Relaxed structures: Zr3SiO8

In Zr3SiO8, one O atom in 32 (4-fold site) was replaced by N, F or S. All runs used one cell of 48 atoms, in which the atoms and the lattice relaxed.

Zr3SiO8 (I-42m), relaxed in r2SCAN+rVV10:
{"group": "I-42m", "cell": {"a": 4.957, "c": 10.423}, "sites": [["O", "8i", 0.1896, 0.1896, 0.8391], ["O", "8i", 0.2011, 0.2011, 0.5843], ["Si", "2b", 0, 0, 0.5], ["Zr", "2a", 0, 0, 0], ["Zr", "4d", 0, 0.5, 0.25]]}

Zr3SiO8 (I-42m), relaxed in PBE0:
{"group": "I-42m", "cell": {"a": 4.952, "c": 10.417}, "sites": [["O", "8i", 0.1896, 0.1896, 0.8388], ["O", "8i", 0.2013, 0.2013, 0.5841], ["Si", "2b", 0, 0, 0.5], ["Zr", "2a", 0, 0, 0], ["Zr", "4d", 0, 0.5, 0.25]]}

N substituting for O (4-fold site) in Zr3SiO8 (I-42m), 1 in 32, spin-polarized, relaxed in HSE06:
48
Lattice="4.9911 -4.9911 0.0985 -4.9499 -4.9499 0 -0.0826 -4.8673 -10.3274" pbc="T T T"
Zr -0.072 -9.827 -10.267
Si 2.359 -7.309 -10.248
O -3.571 -8.315 -9.456
O -1.585 -6.329 -9.456
O -1.618 -11.227 -9.388
O 1.327 -8.282 -9.388
O 3.906 -8.856 -8.667
O 0.873 -10.772 -8.583
O -1.021 -8.879 -8.611
O 0.829 -5.779 -8.616
Zr 0.022 -12.375 -7.661
Zr -2.504 -9.899 -7.697
Zr 2.476 -9.922 -7.661
Zr 0 -7.395 -7.697
O -1.546 -11.423 -6.761
O 1.523 -8.353 -6.761
O -3.452 -8.316 -6.815
O -1.584 -6.447 -6.815
O -1.034 -3.916 -6.085
O -1.034 -8.866 -5.959
O 0.966 -5.916 -6.002
O 0.981 -10.881 -5.947
Si -0.05 -4.9 -5.168
Si -0.027 -9.872 -5.095
Zr -2.509 -7.391 -5.129
Zr 2.46 -7.41 -5.088
O -1.07 -5.871 -4.292
O 0.921 -3.88 -4.292
O -1.046 -10.842 -4.22
O 0.943 -8.854 -4.22
O 1.507 -6.456 -3.463
O -3.461 -6.439 -3.513
O -1.585 -3.364 -3.496
O -1.582 -8.318 -3.331
Zr -2.39 -4.998 -2.576
Zr 0.048 -2.559 -2.576
Zr 0.091 -7.518 -2.474
Zr 2.568 -5.041 -2.474
O 1.043 -9.041 -1.584
O 4.091 -5.993 -1.584
O -0.888 -5.922 -1.621
O 0.972 -4.062 -1.621
O -3.459 -6.441 -0.873
N -1.431 -8.469 -0.759
O 1.538 -6.488 -0.819
O -1.451 -3.498 -0.841
Zr -4.93 -4.97 -0.033
Si -2.469 -2.481 -0.004

N substituting for O (4-fold site) in Zr3SiO8 (I-42m), 1 in 32, spin-polarized, relaxed in PBEsol:
48
Lattice="4.9877 -4.9877 0.0723 -4.9503 -4.9503 0 -0.0573 -4.893 -10.3133" pbc="T T T"
Zr -0.044 -9.857 -10.263
Si 2.405 -7.356 -10.258
O -1.572 -11.266 -9.379
O -3.538 -8.359 -9.429
O 1.365 -8.329 -9.379
O -1.542 -6.362 -9.429
O 3.924 -8.874 -8.687
O 0.9 -10.801 -8.598
O -0.997 -8.903 -8.613
O 0.853 -5.803 -8.622
Zr 0.016 -12.377 -7.674
Zr -2.502 -9.898 -7.701
Zr 2.476 -9.917 -7.674
Zr -0.003 -7.399 -7.701
O -1.538 -11.423 -6.76
O 1.522 -8.362 -6.76
O -3.451 -8.326 -6.804
O -1.574 -6.45 -6.804
O -1.03 -3.92 -6.091
O 0.992 -10.893 -5.974
O -1.034 -8.867 -5.971
O 0.979 -5.93 -6.013
Si -0.04 -4.911 -5.169
Si -0.019 -9.881 -5.109
Zr -2.505 -7.396 -5.132
Zr 2.462 -7.413 -5.096
O -1.062 -5.89 -4.286
O 0.94 -3.888 -4.286
O -1.038 -10.859 -4.224
O 0.959 -8.862 -4.224
O 1.506 -6.456 -3.473
O -3.456 -6.445 -3.515
O -1.573 -3.377 -3.5
O -1.569 -8.331 -3.361
Zr -2.39 -5.003 -2.575
Zr 0.052 -2.561 -2.575
Zr 0.088 -7.521 -2.482
Zr 2.57 -5.038 -2.482
O 1.055 -9.038 -1.597
O 4.088 -6.005 -1.597
O -0.885 -5.928 -1.621
O 0.977 -4.065 -1.621
O -3.455 -6.445 -0.889
O -1.441 -3.51 -0.853
N -1.417 -8.484 -0.8
O 1.534 -6.485 -0.837
Zr -4.934 -4.967 -0.04
Si -2.46 -2.49 0.001

N substituting for O (4-fold site) in Zr3SiO8 (I-42m), 1 in 32, spin-polarized, relaxed in r2SCAN:
48
Lattice="4.999 -4.999 0.064 -4.9694 -4.9694 0 -0.0523 -4.917 -10.3803" pbc="T T T"
Zr -0.048 -9.891 -10.339
Si 2.4 -7.369 -10.317
O -1.591 -11.31 -9.453
O -3.541 -8.388 -9.503
O 1.371 -8.348 -9.453
O -1.551 -6.398 -9.503
O 0.899 -10.838 -8.658
O -0.992 -8.946 -8.664
O 3.947 -8.916 -8.735
O 0.859 -5.828 -8.674
Zr -2.508 -9.938 -7.755
Zr -0.001 -7.431 -7.755
Zr 0.016 -12.424 -7.733
Zr 2.485 -9.954 -7.733
O -3.454 -8.359 -6.857
O -1.58 -6.485 -6.857
O -1.548 -11.474 -6.82
O 1.535 -8.39 -6.82
O -1.02 -3.949 -6.11
O 0.987 -10.926 -6.009
O -1.027 -8.912 -6.002
O 0.979 -5.948 -6.046
Zr -2.507 -7.432 -5.167
Si -0.033 -4.937 -5.199
Si -0.018 -9.921 -5.144
Zr 2.476 -7.445 -5.142
O -1.031 -10.899 -4.268
O 0.961 -8.907 -4.268
O -1.048 -5.916 -4.321
O 0.947 -3.921 -4.321
O -3.457 -6.482 -3.534
O 1.524 -6.494 -3.498
O -1.576 -3.393 -3.518
O -1.577 -8.361 -3.376
Zr -2.412 -5.014 -2.598
Zr 0.045 -2.558 -2.598
Zr 0.081 -7.53 -2.513
Zr 2.561 -5.05 -2.513
O 1.035 -9.065 -1.627
O 4.096 -6.005 -1.627
O -0.896 -5.938 -1.645
O 0.968 -4.074 -1.645
O -3.473 -6.466 -0.884
N -1.445 -8.494 -0.786
O 1.537 -6.506 -0.844
O -1.46 -3.509 -0.85
Zr -4.953 -4.985 -0.038
Si -2.474 -2.496 0

N substituting for O (4-fold site) in Zr3SiO8 (I-42m), 1 in 32, spin-polarized, relaxed in r2SCAN+rVV10:
48
Lattice="4.9888 -4.9888 0.0549 -4.9618 -4.9618 0 -0.0443 -4.9176 -10.359" pbc="T T T"
Si -2.514 -7.409 -10.357
Zr -0.041 -9.883 -10.323
Si 2.403 -7.365 -10.3
O -3.528 -8.385 -9.48
O -1.539 -6.396 -9.48
O -1.579 -11.3 -9.434
O 1.377 -8.345 -9.434
O -0.987 -8.937 -8.656
O 3.943 -8.904 -8.73
O 0.867 -5.829 -8.66
O 0.906 -10.829 -8.65
Zr 0.017 -12.41 -7.726
Zr -2.498 -9.926 -7.743
Zr 2.486 -9.941 -7.726
Zr 0.002 -7.426 -7.743
O -1.539 -11.459 -6.809
O -3.444 -8.354 -6.841
O 1.536 -8.385 -6.809
O -1.57 -6.48 -6.841
O -1.012 -3.95 -6.099
O 0.992 -10.915 -6.007
O -1.02 -8.904 -6
O 0.984 -5.946 -6.037
Zr -2.499 -7.425 -5.159
Si -0.025 -4.937 -5.187
Si -0.012 -9.912 -5.139
Zr 2.475 -7.437 -5.139
O -1.024 -10.89 -4.261
O 0.966 -8.9 -4.261
O -1.038 -5.916 -4.308
O 0.954 -3.924 -4.308
O -3.452 -6.472 -3.53
O 1.522 -6.484 -3.5
O -1.568 -3.393 -3.517
O -1.574 -8.35 -3.384
Zr -2.415 -5.003 -2.594
Zr 0.041 -2.547 -2.594
Zr 0.075 -7.511 -2.518
Zr 2.55 -5.037 -2.518
O 1.03 -9.044 -1.628
O 4.082 -5.992 -1.628
O -0.899 -5.928 -1.642
O 0.966 -4.063 -1.642
O -3.47 -6.453 -0.887
O -1.46 -3.502 -0.854
N -1.447 -8.477 -0.799
O 1.53 -6.492 -0.849
Zr -4.948 -4.976 -0.038

N substituting for O (4-fold site) in Zr3SiO8 (I-42m), 1 in 32, spin-polarized, relaxed in PBE0:
48
Lattice="4.9921 -4.9921 0.0979 -4.9498 -4.9498 0 -0.0815 -4.8683 -10.3297" pbc="T T T"
Zr -0.071 -9.828 -10.269
Si 2.359 -7.308 -10.25
O -3.571 -8.315 -9.458
O -1.585 -6.329 -9.458
O -1.618 -11.228 -9.39
O 1.328 -8.282 -9.39
O 3.908 -8.857 -8.67
O 0.874 -10.774 -8.585
O -1.02 -8.88 -8.614
O 0.83 -5.78 -8.617
Zr 0.025 -12.379 -7.663
Zr -2.501 -9.902 -7.698
Zr 2.479 -9.925 -7.663
Zr 0.003 -7.398 -7.698
O -1.543 -11.426 -6.763
O 1.526 -8.356 -6.763
O -3.45 -8.318 -6.817
O -1.582 -6.45 -6.817
O -1.031 -3.919 -6.087
O -1.031 -8.869 -5.961
O 0.968 -5.918 -6.003
O 0.984 -10.884 -5.949
Si -0.047 -4.902 -5.17
Si -0.025 -9.875 -5.097
Zr -2.507 -7.393 -5.131
Zr 2.463 -7.413 -5.089
O -1.066 -5.874 -4.294
O 0.924 -3.883 -4.294
O -1.043 -10.845 -4.222
O 0.945 -8.857 -4.222
O 1.508 -6.458 -3.463
O -3.459 -6.441 -3.513
O -1.584 -3.365 -3.497
O -1.58 -8.32 -3.333
Zr -2.393 -4.997 -2.576
Zr 0.047 -2.557 -2.576
Zr 0.091 -7.516 -2.476
Zr 2.566 -5.04 -2.476
O 1.042 -9.04 -1.584
O 4.091 -5.992 -1.584
O -0.888 -5.92 -1.621
O 0.971 -4.062 -1.621
O -3.461 -6.439 -0.873
N -1.434 -8.466 -0.763
O 1.537 -6.487 -0.819
O -1.453 -3.497 -0.841
Zr -4.93 -4.969 -0.032
Si -2.47 -2.48 -0.004

F substituting for O (4-fold site) in Zr3SiO8 (I-42m), 1 in 32, spin-polarized, relaxed in HSE06:
48
Lattice="4.9311 -4.9311 -0.0195 -5.0006 -5.0006 0 -0.0142 -4.9864 -10.4428" pbc="T T T"
Si -2.516 -7.485 -10.391
Si 2.202 -7.203 -10.205
O -1.495 -11.423 -9.571
O 1.422 -8.507 -9.571
O -3.471 -8.493 -9.487
O -1.509 -6.531 -9.487
O 1.141 -6.141 -8.929
O 0.9 -10.901 -8.799
O -0.949 -9.052 -8.72
O 4.037 -9.037 -8.693
Zr -0.042 -12.433 -7.87
Zr 2.431 -9.959 -7.87
Zr -2.52 -9.946 -7.842
Zr -0.056 -7.481 -7.842
O -1.594 -11.509 -6.932
O -3.456 -8.432 -6.884
O 1.507 -8.407 -6.932
O -1.569 -6.546 -6.884
O 0.965 -5.965 -6.201
O 0.946 -10.947 -6.134
O -1.043 -8.958 -6.087
O -1.009 -3.992 -6.066
Zr 2.484 -7.485 -5.279
Si -0.038 -9.964 -5.233
Zr -2.518 -7.483 -5.217
Si 0.003 -5.004 -5.245
O -1.045 -10.97 -4.375
O 0.969 -8.956 -4.375
O -0.979 -6.026 -4.372
O 1.025 -4.022 -4.372
O -3.467 -6.534 -3.555
O 1.52 -6.521 -3.63
O -1.599 -8.403 -3.485
O -1.547 -3.454 -3.517
Zr -0.034 -7.38 -2.698
Zr 2.38 -4.967 -2.698
Zr -2.571 -4.962 -2.6
Zr -0.038 -2.43 -2.6
O 0.816 -8.924 -1.735
O -0.987 -5.903 -1.714
O 3.923 -5.817 -1.735
O 0.902 -4.014 -1.714
O -3.554 -6.447 -0.973
O 1.443 -6.444 -0.89
O -1.516 -3.485 -0.851
F -1.721 -8.28 -0.761
Zr -0.024 -4.976 -0.034
Zr 4.906 -4.906 -0.019

F substituting for O (4-fold site) in Zr3SiO8 (I-42m), 1 in 32, spin-polarized, relaxed in PBEsol:
48
Lattice="4.9194 -4.9194 -0.0012 -5.007 -5.007 0 -0.0425 -4.9645 -10.3768" pbc="T T T"
Si -2.542 -7.472 -10.353
Zr -0.033 -4.974 -10.369
Si 2.185 -7.193 -10.106
O -1.503 -11.425 -9.476
O -3.508 -8.517 -9.467
O 1.411 -8.511 -9.476
O -1.497 -6.506 -9.467
O 1.119 -6.126 -8.889
O 0.903 -10.917 -8.756
O -0.98 -9.034 -8.684
O 4.03 -9.037 -8.667
Zr -0.088 -12.411 -7.801
Zr -2.546 -9.923 -7.775
Zr 2.397 -9.926 -7.801
Zr -0.091 -7.468 -7.775
O -1.633 -11.487 -6.854
O 1.473 -8.381 -6.854
O -3.481 -8.404 -6.829
O -1.61 -6.534 -6.829
O 0.93 -5.937 -6.166
O 0.903 -10.917 -6.089
O -1.081 -8.933 -6.059
O -1.036 -3.971 -6.068
Si -0.081 -9.933 -5.173
Zr -2.555 -7.459 -5.174
Zr 2.444 -7.451 -5.235
Si -0.035 -4.972 -5.203
O -1.101 -10.936 -4.304
O 0.921 -8.913 -4.304
O -1.038 -5.983 -4.316
O 0.976 -3.969 -4.316
O 1.474 -6.481 -3.62
O -1.628 -8.386 -3.456
O -3.504 -6.51 -3.53
O -1.571 -3.436 -3.517
Zr -0.045 -7.386 -2.673
Zr 2.379 -4.962 -2.673
Zr -2.561 -4.96 -2.592
Zr -0.047 -2.446 -2.592
O 0.781 -8.935 -1.657
O -1.003 -5.91 -1.67
O 3.928 -5.788 -1.657
O 0.903 -4.004 -1.67
O -3.567 -6.447 -0.943
O 1.435 -6.442 -0.91
O -1.514 -3.493 -0.886
F -1.7 -8.314 -0.735
Zr -0.023 -4.984 -0.025

F substituting for O (4-fold site) in Zr3SiO8 (I-42m), 1 in 32, spin-polarized, relaxed in r2SCAN:
48
Lattice="4.9454 -4.9454 -0.0215 -5.0149 -5.0149 0 -0.012 -5.0029 -10.4655" pbc="T T T"
Zr 4.914 -9.928 -10.484
Si -2.509 -7.521 -10.425
Si 2.215 -7.23 -10.219
O -1.484 -11.478 -9.593
O 1.448 -8.545 -9.593
O -3.461 -8.541 -9.526
O -1.489 -6.569 -9.526
O 1.154 -6.169 -8.962
O 0.921 -10.951 -8.827
O -0.94 -9.09 -8.739
O 4.072 -9.087 -8.72
Zr -0.055 -12.463 -7.887
Zr -2.536 -9.961 -7.859
Zr 2.433 -9.975 -7.887
Zr -0.069 -7.494 -7.859
O -1.609 -11.537 -6.947
O -3.468 -8.442 -6.899
O 1.507 -8.421 -6.947
O -1.588 -6.562 -6.899
O 0.953 -5.968 -6.215
O 0.936 -10.966 -6.148
O -1.052 -8.978 -6.101
O -1.017 -3.998 -6.086
Zr 2.482 -7.497 -5.293
Si -0.008 -5.007 -5.256
Si -0.047 -9.983 -5.244
Zr -2.533 -7.497 -5.227
O -1.054 -10.989 -4.382
O 0.96 -8.975 -4.382
O -0.993 -6.026 -4.378
O 1.011 -4.022 -4.378
O -3.48 -6.55 -3.558
O 1.52 -6.534 -3.639
O -1.609 -8.421 -3.489
O -1.558 -3.457 -3.527
Zr -0.03 -7.41 -2.699
Zr 2.395 -4.984 -2.699
Zr -2.567 -4.981 -2.608
Zr -0.034 -2.448 -2.608
O 0.82 -8.962 -1.729
O -0.985 -5.926 -1.712
O 3.948 -5.834 -1.729
O 0.911 -4.03 -1.712
O -3.56 -6.47 -0.965
O 1.46 -6.475 -0.899
O -1.513 -3.502 -0.865
F -1.711 -8.319 -0.77
Zr -0.014 -5.001 -0.032

F substituting for O (4-fold site) in Zr3SiO8 (I-42m), 1 in 32, spin-polarized, relaxed in r2SCAN+rVV10:
48
Lattice="4.9358 -4.9358 -0.0191 -5.0051 -5.0051 0 -0.0144 -4.9907 -10.4305" pbc="T T T"
Zr 4.907 -9.912 -10.446
Si -2.503 -7.507 -10.392
Si 2.218 -7.223 -10.187
O -1.474 -11.462 -9.556
O 1.452 -8.536 -9.556
O -3.453 -8.529 -9.494
O -1.481 -6.557 -9.494
O 1.154 -6.159 -8.934
O 0.925 -10.936 -8.802
O -0.937 -9.073 -8.712
O 4.065 -9.071 -8.69
Zr -0.062 -12.433 -7.858
Zr 2.423 -9.949 -7.858
Zr -2.537 -9.935 -7.832
Zr -0.075 -7.473 -7.832
O -1.611 -11.507 -6.919
O -3.468 -8.421 -6.871
O 1.497 -8.399 -6.919
O -1.589 -6.543 -6.871
O 0.945 -5.95 -6.197
O 0.928 -10.938 -6.132
O -1.057 -8.953 -6.083
O -1.022 -3.983 -6.071
Zr 2.471 -7.476 -5.274
Si -0.053 -9.957 -5.224
Zr -2.533 -7.477 -5.207
Si -0.015 -4.99 -5.236
O -1.061 -10.961 -4.362
O 0.951 -8.949 -4.362
O -1.002 -6.004 -4.355
O 0.999 -4.003 -4.355
O -3.48 -6.53 -3.552
O 1.508 -6.513 -3.632
O -1.609 -8.401 -3.475
O -1.56 -3.445 -3.519
Zr -0.027 -7.401 -2.687
Zr 2.396 -4.978 -2.687
Zr -2.555 -4.974 -2.6
Zr -0.031 -2.45 -2.6
O 0.822 -8.949 -1.717
O -0.982 -5.92 -1.699
O 3.944 -5.827 -1.717
O 0.915 -4.023 -1.699
O -3.547 -6.464 -0.966
O 1.461 -6.467 -0.903
O -1.505 -3.5 -0.868
F -1.701 -8.31 -0.77
Zr -0.011 -4.995 -0.029

F substituting for O (4-fold site) in Zr3SiO8 (I-42m), 1 in 32, spin-polarized, relaxed in PBE0:
48
Lattice="4.9317 -4.9317 -0.0166 -4.9995 -4.9995 0 -0.0164 -4.9831 -10.4427" pbc="T T T"
Si -2.519 -7.48 -10.39
Si 2.204 -7.204 -10.208
O -1.496 -11.42 -9.571
O 1.42 -8.503 -9.571
O -3.474 -8.484 -9.485
O -1.515 -6.525 -9.485
O 1.138 -6.137 -8.925
O 0.896 -10.895 -8.795
O -0.952 -9.047 -8.719
O 4.032 -9.032 -8.69
Zr -0.041 -12.43 -7.867
Zr 2.431 -9.958 -7.867
Zr -2.52 -9.944 -7.841
Zr -0.055 -7.479 -7.841
O -1.593 -11.506 -6.931
O -3.456 -8.431 -6.883
O 1.507 -8.406 -6.931
O -1.568 -6.543 -6.883
O 0.964 -5.963 -6.198
O 0.947 -10.946 -6.132
O -1.043 -8.956 -6.086
O -1.01 -3.99 -6.065
Zr 2.484 -7.483 -5.276
Si -0.038 -9.961 -5.231
Zr -2.518 -7.481 -5.215
Si 0.002 -5.001 -5.243
O -1.046 -10.968 -4.374
O 0.968 -8.953 -4.374
O -0.98 -6.023 -4.37
O 1.024 -4.019 -4.37
O -3.467 -6.532 -3.556
O 1.52 -6.519 -3.629
O -1.599 -8.4 -3.484
O -1.547 -3.452 -3.517
Zr -0.032 -7.381 -2.696
Zr 2.382 -4.967 -2.696
Zr -2.569 -4.962 -2.599
Zr -0.037 -2.431 -2.599
O 0.819 -8.923 -1.735
O -0.985 -5.903 -1.712
O 3.924 -5.818 -1.735
O 0.903 -4.014 -1.712
O -3.55 -6.449 -0.974
O 1.444 -6.443 -0.887
F -1.719 -8.28 -0.762
O -1.516 -3.484 -0.849
Zr -0.024 -4.975 -0.033
Zr 4.908 -4.908 -0.016

S substituting for O (4-fold site) in Zr3SiO8 (I-42m), 1 in 32, relaxed in HSE06:
48
Lattice="5.0474 -5.0474 0.0243 -4.9585 -4.9585 0 0.0192 -4.9776 -10.469" pbc="T T T"
Si 2.089 -7.048 -10.093
O -3.592 -8.32 -9.626
O -1.597 -6.325 -9.626
O -1.538 -11.208 -9.518
O 1.291 -8.379 -9.518
O 1.112 -6.07 -8.862
O -0.986 -8.93 -8.76
O 0.962 -10.879 -8.719
O 4.147 -9.105 -8.671
Zr 0.26 -12.582 -7.806
Zr 2.665 -10.177 -7.806
Zr -2.266 -10.084 -7.74
Zr 0.167 -7.651 -7.74
O -1.353 -11.659 -6.901
O 1.742 -8.564 -6.901
O -3.275 -8.5 -6.914
O -1.417 -6.642 -6.914
O -0.792 -9.125 -6.155
O 1.144 -6.102 -6.166
O 1.212 -11.129 -6.11
O -0.871 -4.088 -6.09
Si 0.144 -5.102 -5.271
Si 0.202 -10.119 -5.247
Zr 2.673 -7.631 -5.202
Zr -2.374 -7.543 -5.196
O -0.774 -11.136 -4.389
O 1.219 -9.143 -4.389
O -0.82 -6.128 -4.394
O 1.17 -4.139 -4.394
O -1.391 -8.526 -3.638
O -1.462 -3.496 -3.569
O -3.322 -6.595 -3.499
O 1.689 -6.648 -3.54
Zr -0.014 -7.361 -2.639
Zr -2.578 -4.886 -2.602
Zr 2.403 -4.945 -2.639
Zr -0.072 -2.381 -2.602
O 0.948 -8.961 -1.725
O 4.003 -5.906 -1.725
O -0.976 -5.789 -1.726
O 0.831 -3.982 -1.726
O 1.436 -6.395 -0.884
O -3.65 -6.267 -0.867
O -1.582 -3.376 -0.878
S -1.606 -8.311 -0.827
Zr 0.014 -9.931 0.02
Si 2.449 -7.408 -0.017
Zr -0.048 -4.91 0.001

S substituting for O (4-fold site) in Zr3SiO8 (I-42m), 1 in 32, relaxed in PBEsol:
48
Lattice="5.0352 -5.0352 0.0098 -4.9597 -4.9597 0 0.0275 -4.9872 -10.4535" pbc="T T T"
Si 2.112 -7.071 -10.088
O -3.569 -8.358 -9.594
O -1.561 -6.35 -9.594
O -1.511 -11.231 -9.498
O 1.312 -8.409 -9.498
O 1.12 -6.079 -8.862
O -0.984 -8.935 -8.764
O 0.967 -10.886 -8.737
O 4.14 -9.1 -8.679
Zr 0.234 -12.565 -7.812
Zr 2.646 -10.153 -7.812
Zr -2.285 -10.068 -7.744
Zr 0.149 -7.634 -7.744
O -1.368 -11.637 -6.894
O 1.717 -8.551 -6.894
O -3.291 -8.493 -6.9
O -1.426 -6.629 -6.9
O -0.822 -9.098 -6.157
O 1.135 -6.095 -6.168
O 1.193 -11.113 -6.122
O -0.889 -4.071 -6.094
Si 0.131 -5.091 -5.266
Si 0.18 -10.1 -5.247
Zr 2.655 -7.615 -5.207
Zr -2.379 -7.541 -5.195
O -0.8 -11.123 -4.38
O 1.204 -9.119 -4.38
O -0.839 -6.122 -4.382
O 1.162 -4.121 -4.382
O -1.387 -8.533 -3.644
O 1.681 -6.641 -3.55
O -1.456 -3.504 -3.57
O -3.324 -6.595 -3.506
Zr -0.011 -7.367 -2.647
Zr -2.57 -4.898 -2.603
Zr 2.407 -4.949 -2.647
Zr -0.062 -2.39 -2.603
O 0.95 -8.958 -1.722
O 3.998 -5.909 -1.722
O -0.971 -5.801 -1.724
O 0.841 -3.989 -1.724
O 1.436 -6.396 -0.897
O -3.64 -6.279 -0.888
O -1.562 -3.398 -0.885
S -1.603 -8.316 -0.844
Zr 0.012 -9.932 0.008
Si 2.454 -7.414 -0.024
Zr -0.044 -4.916 -0.007

S substituting for O (4-fold site) in Zr3SiO8 (I-42m), 1 in 32, relaxed in r2SCAN:
48
Lattice="5.0514 -5.0514 0.0143 -4.9781 -4.9781 0 0.0218 -4.9999 -10.5114" pbc="T T T"
Si 2.109 -7.087 -10.137
O -3.582 -8.374 -9.658
O -1.582 -6.374 -9.658
O -1.537 -11.266 -9.557
O 1.309 -8.419 -9.557
O 1.118 -6.097 -8.906
O 0.959 -10.915 -8.771
O -0.987 -8.969 -8.8
O 4.156 -9.134 -8.714
Zr 0.23 -12.607 -7.851
Zr 2.651 -10.186 -7.851
Zr -2.297 -10.102 -7.785
Zr 0.146 -7.659 -7.785
O -1.383 -11.682 -6.938
O 1.726 -8.574 -6.938
O -3.302 -8.517 -6.944
O -1.439 -6.654 -6.944
O -0.818 -9.138 -6.181
O 1.127 -6.105 -6.191
O 1.186 -11.142 -6.141
O -0.886 -4.092 -6.114
Si 0.177 -10.133 -5.273
Si 0.129 -5.107 -5.291
Zr -2.393 -7.564 -5.224
Zr 2.661 -7.64 -5.234
O -0.801 -11.152 -4.413
O 1.196 -9.155 -4.413
O -0.838 -6.134 -4.413
O 1.155 -4.14 -4.413
O -1.405 -8.552 -3.66
O 1.685 -6.663 -3.561
O -1.471 -3.507 -3.584
O -3.336 -6.62 -3.517
Zr -0.014 -7.394 -2.66
Zr 2.416 -4.964 -2.66
Zr -2.578 -4.915 -2.619
Zr -0.063 -2.4 -2.619
O 0.949 -8.994 -1.741
O 4.016 -5.927 -1.741
O -0.973 -5.816 -1.738
O 0.838 -4.005 -1.738
O 1.447 -6.425 -0.888
O -3.652 -6.304 -0.872
O -1.578 -3.4 -0.877
S -1.612 -8.344 -0.838
Zr 0.01 -9.967 0.011
Si 2.46 -7.438 -0.017
Zr -0.046 -4.932 -0.006

S substituting for O (4-fold site) in Zr3SiO8 (I-42m), 1 in 32, relaxed in r2SCAN+rVV10:
48
Lattice="5.0323 -5.0323 -0.0025 -4.9727 -4.9727 0 0.0324 -5.0051 -10.4879" pbc="T T T"
Si 2.13 -7.103 -10.119
O -3.545 -8.402 -9.624
O -1.543 -6.401 -9.624
O -1.512 -11.28 -9.531
O 1.335 -8.433 -9.531
O 1.13 -6.103 -8.899
O 0.968 -10.913 -8.779
O -0.973 -8.972 -8.793
O 4.154 -9.127 -8.713
Zr 0.199 -12.573 -7.852
Zr 2.628 -10.145 -7.852
Zr -2.313 -10.07 -7.785
Zr 0.124 -7.633 -7.785
O -1.399 -11.647 -6.93
O -3.312 -8.497 -6.929
O 1.701 -8.547 -6.93
O -1.448 -6.634 -6.929
O -0.839 -9.107 -6.177
O 1.111 -6.083 -6.188
O 1.161 -11.107 -6.145
O -0.897 -4.076 -6.107
Si 0.156 -10.101 -5.271
Si 0.117 -5.089 -5.281
Zr 2.64 -7.613 -5.238
Zr -2.398 -7.548 -5.221
O -0.821 -11.12 -4.409
O 1.175 -9.124 -4.409
O -0.85 -6.115 -4.403
O 1.142 -4.122 -4.403
O -1.405 -8.54 -3.665
O 1.674 -6.647 -3.569
O -1.467 -3.506 -3.581
O -3.333 -6.612 -3.517
Zr -0.011 -7.392 -2.668
Zr 2.42 -4.962 -2.668
Zr -2.564 -4.919 -2.618
Zr -0.054 -2.409 -2.618
O 0.949 -8.984 -1.746
O 4.011 -5.922 -1.746
O -0.965 -5.819 -1.737
O 0.846 -4.008 -1.737
S -1.607 -8.338 -0.85
O 1.452 -6.424 -0.897
O -3.635 -6.311 -0.878
O -1.561 -3.412 -0.88
Zr 0.011 -9.957 -0.006
Si 2.462 -7.435 -0.025
Zr -0.04 -4.933 -0.018

S substituting for O (4-fold site) in Zr3SiO8 (I-42m), 1 in 32, relaxed in PBE0:
48
Lattice="5.0462 -5.0462 0.0233 -4.9594 -4.9594 0 0.0192 -4.9786 -10.4699" pbc="T T T"
Si 2.092 -7.051 -10.095
O -3.59 -8.324 -9.626
O -1.594 -6.329 -9.626
O -1.538 -11.212 -9.519
O 1.293 -8.381 -9.519
O 1.112 -6.071 -8.864
O -0.987 -8.932 -8.761
O 0.961 -10.88 -8.722
O 4.146 -9.105 -8.673
Zr 0.256 -12.581 -7.808
Zr 2.662 -10.174 -7.808
Zr -2.27 -10.083 -7.742
Zr 0.164 -7.649 -7.742
O -1.357 -11.658 -6.903
O 1.739 -8.562 -6.903
O -3.278 -8.499 -6.914
O -1.42 -6.64 -6.914
O -0.796 -9.123 -6.156
O 1.141 -6.1 -6.167
O 1.208 -11.127 -6.111
O -0.873 -4.086 -6.091
Si 0.141 -5.101 -5.271
Si 0.198 -10.117 -5.248
Zr 2.67 -7.629 -5.204
Zr -2.376 -7.543 -5.197
O -0.777 -11.134 -4.389
O 1.215 -9.141 -4.389
O -0.822 -6.127 -4.394
O 1.167 -4.137 -4.394
O -1.392 -8.527 -3.639
O -1.463 -3.496 -3.57
O -3.323 -6.596 -3.5
O 1.688 -6.647 -3.542
Zr -0.013 -7.364 -2.641
Zr -2.576 -4.889 -2.603
Zr 2.404 -4.946 -2.641
Zr -0.071 -2.383 -2.603
O 0.948 -8.963 -1.726
O 4.004 -5.907 -1.726
O -0.975 -5.791 -1.727
O 0.832 -3.984 -1.727
O 1.438 -6.397 -0.885
O -3.649 -6.27 -0.868
O -1.581 -3.379 -0.877
S -1.606 -8.313 -0.828
Zr 0.014 -9.933 0.019
Si 2.45 -7.409 -0.016
Zr -0.048 -4.911 0
